Relaxed structures: AuCuAl2

In AuCuAl2, one Au atom in 8 was replaced by Pd or Cd. All runs used one cell of 32 atoms, in which the atoms and the lattice relaxed.

Pd substituting for Au in AuCuAl2 (P21/m), 1 in 8, relaxed in PBEsol (VASP):
32
Lattice="5.9304 0 6.1562 -6.2476 6.1848 0.15 -6.2476 -6.1848 0.15" pbc="T T T"
Pd -5.081 2.319 0.233
Au -5.061 -3.865 0.29
Au -5.066 -0.73 0.287
Au -11.314 -0.816 0.437
Al -3.311 -2.296 1.298
Al -3.34 0.836 1.281
Al -3.34 3.803 1.281
Al -9.558 0.75 1.448
Al -0.676 -0.764 2.091
Al -0.655 2.319 2.078
Al -6.924 -0.782 2.241
Al -6.847 2.319 2.188
Cu 1.871 -0.781 2.843
Cu -4.36 -3.865 2.992
Cu -4.376 -0.766 2.993
Cu -4.388 2.319 2.999
Cu -2.178 -2.369 3.46
Cu -2.194 0.798 3.452
Cu -2.194 3.841 3.452
Cu -8.425 0.823 3.61
Al 0.35 -2.309 4.236
Al 0.364 0.805 4.257
Al -5.884 -2.352 4.407
Al -5.897 0.763 4.386
Al 2.999 -0.766 4.996
Al -3.249 -0.78 5.146
Al -3.294 -3.865 5.186
Al -3.265 2.319 5.163
Au 4.756 0.772 6.029
Au -1.491 -2.318 6.179
Au -1.503 0.782 6.179
Au -1.503 3.857 6.179

Cd substituting for Au in AuCuAl2 (P21/m), 1 in 8, relaxed in PBEsol (VASP):
32
Lattice="5.9443 0 6.201 -6.2539 6.2384 0.1432 -6.2539 -6.2384 0.1432" pbc="T T T"
Au -5.082 -3.899 0.286
Au -5.059 -0.677 0.285
Cd -5.168 2.339 0.338
Au -11.313 -0.882 0.428
Al -3.37 -2.322 1.313
Al -3.196 0.791 1.325
Al -3.196 3.888 1.325
Al -9.624 0.762 1.457
Al -0.645 -0.798 2.064
Al -0.647 2.339 2.106
Al -6.899 -0.761 2.207
Al -7.115 2.339 2.332
Cu -4.366 -0.68 2.999
Cu -4.369 2.339 2.984
Cu -4.366 5.358 2.999
Cu -4.372 -3.899 3.053
Cu -2.224 -2.2 3.471
Cu -2.151 0.74 3.505
Cu -2.151 3.939 3.505
Cu -8.478 0.64 3.614
Al 0.35 -2.365 4.238
Al 0.367 0.695 4.189
Al -5.887 -2.254 4.332
Al -5.904 0.805 4.381
Al -3.14 -3.899 5.14
Al 2.975 -0.786 5.056
Al -3.279 -0.774 5.199
Al -3.273 2.339 5.17
Au 4.809 0.737 6.037
Au -1.445 -2.296 6.18
Au -1.524 0.795 6.21
Au -1.524 3.884 6.21
